Relaxed structures: Zr4Mo4S15Br

A second Br atom was put on S sites at different distances from the first, in Br-doped ZrMoS4. All runs used one cell of 24 atoms, in which the atoms and the lattice relaxed.

Zr4Mo4S15Br (P3m1), relaxed in PBE+D3(BJ) (VASP):
{"group": "P3m1", "cell": {"a": 6.669, "c": 12.192}, "sites": [["Br", "1a", 0, 0, 0.3505], ["Mo", "1a", 0, 0, 0.998], ["Mo", "3d", 0.0003, 0.5002, 0.9973], ["S", "1a", 0, 0, 0.634], ["S", "1b", "1/3", "2/3", 0.1214], ["S", "1b", "1/3", "2/3", 0.8738], ["S", "3d", 0.0017, 0.5008, 0.6385], ["S", "3d", 0.3325, 0.1663, 0.874], ["S", "3d", 0.3348, 0.1674, 0.1209], ["S", "3d", 0.5018, 0.0036, 0.3696], ["Zr", "1b", "1/3", "2/3", 0.4992], ["Zr", "3d", 0.3397, 0.1698, 0.5075]]}

Zr2Mo2S7Br (Pm), close pair, relaxed in PBE+D3(BJ) (VASP):
{"group": "Pm", "cell": {"a": 5.773, "b": 3.336, "c": 12.318, "beta": 90.17}, "sites": [["Br", "1b", 0.8321, 0.5, 0.646], ["Mo", "1a", 0.3335, 0, 0.0045], ["Mo", "1b", 0.834, 0.5, 0.004], ["S", "1a", 0.3323, 0, 0.6257], ["S", "1a", 0.3336, 0, 0.358], ["S", "1a", 0.6652, 0, 0.8821], ["S", "1a", 0.6685, 0, 0.1266], ["S", "1b", 0.1673, 0.5, 0.1267], ["S", "1b", 0.1675, 0.5, 0.8817], ["S", "1b", 0.8332, 0.5, 0.3642], ["Zr", "1a", 0.659, 0, 0.4895], ["Zr", "1b", 0.1738, 0.5, 0.4909]]}

Zr2Mo2S7Br (P3m1), middle pair, relaxed in PBE+D3(BJ) (VASP):
{"group": "P3m1", "cell": {"a": 6.709, "c": 12.174}, "sites": [["Br", "1a", 0, 0, 0.35], ["Br", "1b", "1/3", "2/3", 0.1386], ["Mo", "1a", 0, 0, 0.9942], ["Mo", "3d", 0.5039, 0.0078, 0.9961], ["S", "1a", 0, 0, 0.6328], ["S", "1b", "1/3", "2/3", 0.878], ["S", "3d", 0.0002, 0.5001, 0.6389], ["S", "3d", 0.3338, 0.1669, 0.1177], ["S", "3d", 0.3361, 0.1681, 0.8713], ["S", "3d", 0.5009, 0.0018, 0.3703], ["Zr", "1b", "1/3", "2/3", 0.5036], ["Zr", "3d", 0.3403, 0.1702, 0.5067]]}

Zr2Mo2S7Br (Cm), far pair, relaxed in PBE+D3(BJ) (VASP):
{"group": "Cm", "cell": {"a": 11.615, "b": 6.712, "c": 12.2, "beta": 90.1}, "sites": [["Br", "2a", 0.1683, 0, 0.8582], ["Br", "2a", 0.3314, 0, 0.3499], ["Mo", "2a", 0.3347, 0.5, 0.0013], ["Mo", "2a", 0.339, 0, 0.9996], ["Mo", "4b", 0.083, 0.2566, 0.9992], ["S", "2a", 0.1669, 0.5, 0.1243], ["S", "2a", 0.1678, 0, 0.117], ["S", "2a", 0.1683, 0.5, 0.8775], ["S", "2a", 0.3319, 0.5, 0.6381], ["S", "2a", 0.3323, 0, 0.6316], ["S", "2a", 0.3324, 0.5, 0.3695], ["S", "4b", 0.0811, 0.249, 0.3696], ["S", "4b", 0.0821, 0.2508, 0.6376], ["S", "4b", 0.4178, 0.2502, 0.8777], ["S", "4b", 0.4196, 0.2488, 0.1236], ["Zr", "2a", 0.1612, 0, 0.5049], ["Zr", "2a", 0.1652, 0.5, 0.5015], ["Zr", "4b", 0.4166, 0.2558, 0.5055]]}

ZrMoS4 (P3m1), relaxed in PBE+D3(BJ) (VASP):
{"group": "P3m1", "cell": {"a": 6.672, "c": 12.026}, "sites": [["Mo", "1a", 0, 0, 0], ["Mo", "3d", 0.5, 0, 0], ["S", "1a", 0, 0, 0.3652], ["S", "1a", 0, 0, 0.6364], ["S", "1b", "1/3", "2/3", 0.1251], ["S", "1b", "1/3", "2/3", 0.8749], ["S", "3d", 0.0016, 0.5008, 0.6354], ["S", "3d", 0.3333, 0.1667, 0.1251], ["S", "3d", 0.3333, 0.1667, 0.8749], ["S", "3d", 0.5008, 0.0016, 0.3641], ["Zr", "1b", "1/3", "2/3", 0.4972], ["Zr", "3d", 0.3333, 0.1667, 0.5009]]}
